Relaxed structures: SnGeS2

Films of SnGeS2 with (010) faces were cut to different thicknesses. Each has the bulk's composition, and bare surfaces. Indices refer to the conventional cell of the ordered crystal (Cm). On the cubic axes of the simpler crystal in which Ge and Sn aren't told apart, (010) is of the type {110}. The in-plane lattice was held at the bulk's, and all atoms relaxed.

The (010) surface of SnGeS2 (Cm), 3.9 Å film, relaxed in PBEsol (VASP):
8
Lattice="6.8016 -0.0004 0 -2.242 6.4598 0 0 0 14.9501" pbc="T T F"
Sn 3.493 0.094 6.377
Ge -1.02 3.2 6.57
S 3.387 5.042 6.845
S 0.981 1.76 6.947
S -0.14 4.99 8.003
S 4.508 1.812 8.105
Ge -2.141 6.43 8.38
Sn 2.372 3.324 8.573

The (010) surface of SnGeS2 (Cm), 5.9 Å film, relaxed in PBEsol (VASP):
12
Lattice="6.8016 -0.0004 0 -2.242 6.4598 0 0 0 16.9002" pbc="T T F"
Sn 3.56 0.003 6.494
S 0.864 1.844 6.618
S 3.35 5.125 6.642
Ge -0.904 3.143 6.678
Ge 6.707 0.067 8.45
S 4.599 1.683 8.45
Sn 2.308 3.362 8.45
S -0.028 4.945 8.45
Ge -0.904 3.143 10.222
S 0.864 1.844 10.282
S 3.35 5.125 10.258
Sn 3.56 0.003 10.406

The (010) surface of SnGeS2 (Cm), 7.8 Å film, relaxed in PBEsol (VASP):
16
Lattice="6.8016 -0.0004 0 -2.242 6.4598 0 0 0 18.8503" pbc="T T F"
Sn 3.521 0.077 6.299
Ge -0.987 3.181 6.479
S 0.971 1.748 6.705
S 3.398 5.047 6.707
S -0.137 4.979 7.943
S 4.54 1.806 8.059
Ge 0.063 0.027 8.222
Sn 2.313 3.327 8.405
Sn 3.434 0.097 10.445
Ge -1.058 3.257 10.628
S 3.419 5.036 10.791
S 0.984 1.749 10.908
S 4.519 1.817 12.144
S -0.151 4.978 12.145
Ge -2.108 6.411 12.371
Sn 2.4 3.307 12.551
